Relaxed structures: SrCaNi4As4

Films of SrCaNi4As4 with (010) faces were cut to different thicknesses. Each has the bulk's composition, and bare surfaces. Indices refer to the conventional cell of the ordered crystal (C2/m). On the tetragonal axes of the simpler crystal in which Ca and Sr aren't told apart, (010) is of the type {100}. The in-plane lattice was held at the bulk's, and all atoms relaxed.

The (010) surface of SrCaNi4As4 (C2/m), 4.1 Å film, relaxed in PBEsol (Quantum ESPRESSO):
20
Lattice="10.7551 0.0011 0 -3.0924 7.5613 0 0 0 15.0415" pbc="T T F"
As 8.618 1.325 6.237
As 0.589 2.451 6.24
As 7.074 5.112 6.24
As -0.955 6.237 6.237
Sr 3.831 3.781 6.532
Ni 2.165 0.887 6.818
Ni 7.031 2.885 6.811
Ni 0.632 4.678 6.811
Ni 5.497 6.675 6.818
Ca 5.378 0.001 6.909
Ca -1.546 3.781 8.132
Ni 7.556 0.898 8.231
Ni 1.666 2.894 8.223
Ni 5.996 4.668 8.223
Ni 0.107 6.665 8.231
Sr 0 0 8.509
As 3.242 1.331 8.802
As 5.969 2.457 8.804
As 1.694 5.105 8.804
As 4.42 6.232 8.802

The (010) surface of SrCaNi4As4 (C2/m), 6.1 Å film, relaxed in PBEsol (Quantum ESPRESSO):
30
Lattice="10.7551 0.0011 0 -3.0924 7.5613 0 0 0 17.083" pbc="T T F"
As 8.746 1.397 6.352
As 0.464 2.396 6.352
Sr 3.831 3.781 6.407
As 7.199 5.166 6.352
As -1.084 6.165 6.352
Ca 5.378 0.001 6.668
Ni 2.135 0.863 6.717
Ni 5.527 6.7 6.717
Ni 7.118 2.926 6.78
Ni 0.544 4.636 6.78
Sr 0 0 8.541
Ni 7.701 0.985 8.541
As 3.344 1.37 8.541
As 5.813 2.405 8.541
Ni 1.478 2.822 8.541
Ca -1.546 3.781 8.541
Ni 6.185 4.74 8.541
As 1.85 5.157 8.541
As 4.319 6.193 8.541
Ni -0.038 6.577 8.541
Ni 7.118 2.926 10.303
Ni 0.544 4.636 10.303
Ca 5.378 0.001 10.415
Ni 2.135 0.863 10.366
Ni 5.527 6.7 10.366
As 8.746 1.397 10.731
As 0.464 2.396 10.731
Sr 3.831 3.781 10.676
As 7.199 5.166 10.731
As -1.084 6.165 10.731

The (010) surface of SrCaNi4As4 (C2/m), 8.2 Å film, relaxed in PBEsol (Quantum ESPRESSO):
40
Lattice="10.7551 0.0011 0 -3.0924 7.5613 0 0 0 19.1245" pbc="T T F"
As 8.685 1.319 6.232
As -1.022 6.243 6.232
As 0.51 2.472 6.253
As 7.153 5.09 6.253
Sr 3.831 3.781 6.446
Ca 5.378 0.001 6.728
Ni 2.145 0.929 6.734
Ni 5.517 6.633 6.734
Ni 7.103 2.86 6.783
Ni 0.559 4.702 6.783
Ni 7.678 0.861 8.312
Ni 1.504 2.926 8.336
Ni 6.159 4.636 8.336
Ni -0.016 6.701 8.312
Sr 0 0 8.464
Ca -1.546 3.781 8.47
As 3.3 1.428 8.64
As 4.363 6.135 8.64
As 5.907 2.345 8.666
As 1.756 5.217 8.666
As 8.679 1.437 10.458
As 0.531 2.354 10.484
As 7.131 5.209 10.484
As -1.017 6.125 10.458
Ca 5.378 0.001 10.654
Sr 3.831 3.781 10.66
Ni 2.328 0.855 10.788
Ni 6.908 2.921 10.812
Ni 0.755 4.641 10.812
Ni 5.335 6.708 10.788
Ni 7.483 0.922 12.341
Ni 0.179 6.64 12.341
Ni 1.686 2.852 12.39
Ca -1.546 3.781 12.396
Ni 5.977 4.71 12.39
Sr 0 0 12.678
As 3.321 1.309 12.871
As 5.901 2.463 12.892
As 1.761 5.099 12.892
As 4.341 6.253 12.871
